CsPbCO3H (P-6m2)

This crystal was modelled from KCdCO3F (P-6m2) by replacing F by H, then replacing K by Cs, then replacing Cd by Pb.

How was it computed?
We optimised the atoms and lattice with plane-wave r2SCAN in VASP, keeping the symmetry. We then ran the hybrid HSE06@PBE (GPAW) on the result. For comparison we relaxed it with PBEsol (VASP).

Computing times, on virtual CPUs of a shared Intel Xeon server
Method | k-points | One run
r2SCAN (VASP) | 5×5×6 | not given
r2SCAN (GPAW) | 5×5×6 | 2.5 min on 2 CPUs
PBEsol (VASP) | 5×5×6 | not given
revTPSS (VASP) | 5×5×6 | not given
HSE06@PBE (GPAW) | 3×3×3 | 47 s on 2 CPUs
One run is the wall time to compute the 7-atom cell from scratch, at fixed geometry with those k-points, plus any analysis of its bands, orbitals and charges, which differs between methods.

A machine-learned potential finds that this structure, once disturbed, distorts and gains at least 39 meV per atom. Spin-orbit coupling is left out of the properties listed below, though the crystal holds Pb. The formation energy's elemental references include diamond-cubic C.

Where are the atoms?
{"space_group": "P-6m2 (No. 187)", "abc_angstrom": [5.459, 5.459, 4.857], "angles": [90, 90, 120], "sites": [["C", "1d", 0.3333, 0.6667, 0.5], ["O", "3k", 0.1965, 0.393, 0.5], ["H", "1e", 0.6667, 0.3333, 0], ["Cs", "1a", 0, 0, 0], ["Pb", "1f", 0.6667, 0.3333, 0.5]]}

What is known of its stability?
At 0 K, PBEsol finds it unstable, with imaginary vibration at the zone centre (down to 1002i cm⁻¹).

What does the calculation predict?
Method | Band gap (eV) | Formation energy (eV/atom) | Volume per atom (Å³) | Bulk modulus (GPa)
r2SCAN | 1.48 | −1.278 | 17.91 | n/a
HSE06@PBE | 1.81 | n/a | n/a | n/a
PBEsol | 1.10 | −1.225 | 17.48 | 42

In r2SCAN the gap is nearly direct; the valence edge is mainly H s and Pb s; the conduction edge is mainly Pb p.